Computed properties of Cs2PdTe2 (Pbam)

The starting structure is a calculated one from the Alexandria database (agm002234696).

The DFT code relaxed the cell in HSE06, with the DFT code's soft PAW datasets, plane waves to 420 eV, Gaussian smearing of 0.02 eV, and energies, forces and stresses corrected to twice the k-points along each axis by r2SCAN's change. A copy was also relaxed with r2SCAN, the machine-learned potential MACE-MPA-0 and r2SCAN+D3(BJ).

Computing times, on virtual CPUs of a shared AMD EPYC server
Method | k-points | One run
HSE06 | 3×2×5 | 47 s on 2 CPUs
r2SCAN | 4×2×6 | 66 s on 1 CPU
r2SCAN+D3(BJ) | 4×2×6 | 49 s on 1 CPU
HISS | 3×2×5 | 73 s on 2 CPUs
MACE-MPA-0 | n/a | under 1 s on 1 CPU
One run is the wall time to compute the 10-atom cell from scratch, at fixed geometry with those k-points, plus any analysis of its bands, orbitals and charges, which differs between methods. Semilocal runs correct the energies, forces and stresses of HSE06 and HISS for a coarse k-mesh, and a single run's time leaves them out.

Spin-orbit coupling is left out of the properties listed below, though the crystal holds Te. The HSE06 k-mesh is coarse, which can put its gap about 0.05 eV off.

The crystal is orthorhombic, Pbam (No. 55), with a = 7.051 Å, b = 13.398 Å, c = 4.090 Å. Its sites are Pd 2a (0, 0, 0); Te 4h (0.149, 0.1002, 1/2); Cs 4g (0.113, 0.3493, 0).

Property | HSE06 | r2SCAN | MACE-MPA-0 | r2SCAN+D3(BJ)
Band gap (eV) | 1.69 | 1.25 | n/a | 1.26
Formation energy (eV/atom) | −0.985 | −0.986 | −0.838 | −0.974
Volume per atom (Å³) | 38.64 | 38.53 | 39.64 | 37.44
Bulk modulus (GPa) | 21 | 22 | 18 | n/a
Harmonic-mean electron mass (m_e) | n/a | 0.651 | n/a | 0.648
Harmonic-mean hole mass (m_e) | n/a | 2.06 | n/a | 1.97
Shear modulus (GPa) | 5 | 7 | 6 | n/a
Debye temperature from elasticity (K) | 99 | 115 | 102 | n/a

In HSE06 the gap is indirect.

At 0 K, PBEsol in a DFT program finds no imaginary vibration at the zone centre.